Crystal record: MoPt3Te8 (C2/m)

MoPt3Te8 was derived from MoPt3Se8 (C2/m; itself made from PtSe2 by substitution) by replacing Se by Te.

We optimised the atoms and lattice with plane-wave r2SCAN+rVV10 in VASP, keeping the symmetry. We then ran BEEF-vdW (VASP) on the result. For comparison we relaxed it with rev-vdW-DF2 (VASP).

Computing times, on virtual CPUs of a shared Intel Xeon server
Method | k-points | One run
r2SCAN+rVV10 (VASP) | 8×5×8 | 3.8 min on 16 CPUs
rev-vdW-DF2 (VASP) | 8×5×8 | 3.3 min on 8 CPUs
BEEF-vdW (VASP) | 8×5×8 | 4.6 min on 4 CPUs
One run is the wall time to compute the 12-atom cell from scratch, at fixed geometry with those k-points, plus any analysis of its bands, orbitals and charges, which differs between methods.

A machine-learned potential finds that this structure, once disturbed, distorts and gains at least 21 meV per atom. BEEF-vdW is a GGA with nonlocal correlation for dispersion forces, fitted with surface chemistry in mind. The density of states is a broadened average over interpolated bands, and can be 20% or more from the value at the Fermi level itself. A review of the runs doubts the density of states, as the average over energy may be far from the value at the Fermi level itself, and can even change the other way.

Property | r2SCAN+rVV10 | rev-vdW-DF2 | BEEF-vdW
Formation energy (eV/atom) | −0.304 | −0.247 | n/a
Volume per atom (Å³) | 25.59 | 25.52 | n/a
Density of states within 0.4 eV of E_F (states/eV per atom) | 0.42 | 0.51 | 0.50

It has no band gap in r2SCAN+rVV10, and the states at the Fermi level are mainly Mo d and Te p.

The crystal is monoclinic (C2/m). Its primitive cell in POSCAR format:
MoPt3Te8
1.0
0 3.9305 0
-1.8226 0 6.7838
9.786 -1.9653 6.4471
Te Mo Pt
8 1 3
Direct
0.3131 0.3544 0.6262
0.4326 0.8989 0.8652
0.8114 0.8542 0.6227
0.9364 0.3963 0.8729
0.5674 0.1011 0.1348
0.6869 0.6456 0.3738
0.0636 0.6037 0.1271
0.1886 0.1458 0.3773
0 0 0
0.5 0.5 0
0.2495 0.7496 0.499
0.7505 0.2504 0.501